Relaxed structures: InGaAl2O6

Biaxial strain was applied to InGaAl2O6 in the (001) plane. Positive strain is tensile. Indices refer to the conventional cell of the ordered crystal (Cm). The atoms and the rest of the lattice relaxed, so that the only stress is the imposed one.

InGaAl2O6 (Cm), -1% biaxial strain in the (001) plane, relaxed in LDA (VASP):
{"group": "Cm", "cell": {"a": 11.246, "b": 2.955, "c": 6.231, "beta": 105.01}, "sites": [["Al", "2a", 0.1591, 0.5, 0.3451], ["Al", "2a", 0.3414, 0, 0.672], ["Ga", "2a", 0.1132, 0, 0.8197], ["In", "2a", 0.3764, 0.5, 0.1746], ["O", "2a", 0.0015, 0.5, 0.2233], ["O", "2a", 0.0113, 0.5, 0.772], ["O", "2a", 0.1633, 0, 0.5438], ["O", "2a", 0.1949, 0, 0.1348], ["O", "2a", 0.3073, 0.5, 0.842], ["O", "2a", 0.3316, 0.5, 0.4726]]}

InGaAl2O6 (Cm), -0.5% biaxial strain in the (001) plane, relaxed in LDA (VASP):
{"group": "Cm", "cell": {"a": 11.303, "b": 2.969, "c": 6.204, "beta": 105.13}, "sites": [["Al", "2a", 0.1592, 0.5, 0.344], ["Al", "2a", 0.3413, 0, 0.6728], ["Ga", "2a", 0.1115, 0, 0.8185], ["In", "2a", 0.3777, 0.5, 0.1759], ["O", "2a", 0.0017, 0.5, 0.2259], ["O", "2a", 0.0108, 0.5, 0.7698], ["O", "2a", 0.1641, 0, 0.5451], ["O", "2a", 0.1934, 0, 0.1336], ["O", "2a", 0.3096, 0.5, 0.8428], ["O", "2a", 0.3307, 0.5, 0.4716]]}

InGaAl2O6 (Cm), +0.5% biaxial strain in the (001) plane, relaxed in LDA (VASP):
{"group": "Cm", "cell": {"a": 11.416, "b": 2.999, "c": 6.152, "beta": 105.31}, "sites": [["Al", "2a", 0.1596, 0.5, 0.3411], ["Al", "2a", 0.3408, 0, 0.6742], ["Ga", "2a", 0.108, 0, 0.8158], ["In", "2a", 0.3809, 0.5, 0.1789], ["O", "2a", 0.0024, 0.5, 0.2315], ["O", "2a", 0.0096, 0.5, 0.7654], ["O", "2a", 0.1657, 0, 0.5477], ["O", "2a", 0.1902, 0, 0.1315], ["O", "2a", 0.3139, 0.5, 0.8446], ["O", "2a", 0.3289, 0.5, 0.4694]]}

InGaAl2O6 (Cm), +1% biaxial strain in the (001) plane, relaxed in LDA (VASP):
{"group": "Cm", "cell": {"a": 11.473, "b": 3.014, "c": 6.125, "beta": 105.36}, "sites": [["Al", "2a", 0.1599, 0.5, 0.3394], ["Al", "2a", 0.3406, 0, 0.6747], ["Ga", "2a", 0.1062, 0, 0.8143], ["In", "2a", 0.3828, 0.5, 0.1804], ["O", "2a", 0.0029, 0.5, 0.235], ["O", "2a", 0.0089, 0.5, 0.7631], ["O", "2a", 0.1666, 0, 0.5492], ["O", "2a", 0.1883, 0, 0.1302], ["O", "2a", 0.3161, 0.5, 0.8455], ["O", "2a", 0.3279, 0.5, 0.468]]}

InGaAl2O6 (Cm), +1% biaxial strain in the (001) plane, other dimensions held, relaxed in LDA (VASP):
{"group": "Cm", "cell": {"a": 11.473, "b": 3.014, "c": 6.182, "beta": 105.37}, "sites": [["Al", "2a", 0.1593, 0.5, 0.3412], ["Al", "2a", 0.3409, 0, 0.6741], ["Ga", "2a", 0.107, 0, 0.8151], ["In", "2a", 0.381, 0.5, 0.179], ["O", "2a", 0.0021, 0.5, 0.2346], ["O", "2a", 0.0097, 0.5, 0.7639], ["O", "2a", 0.1664, 0, 0.5491], ["O", "2a", 0.189, 0, 0.1302], ["O", "2a", 0.3166, 0.5, 0.8449], ["O", "2a", 0.3279, 0.5, 0.468]]}
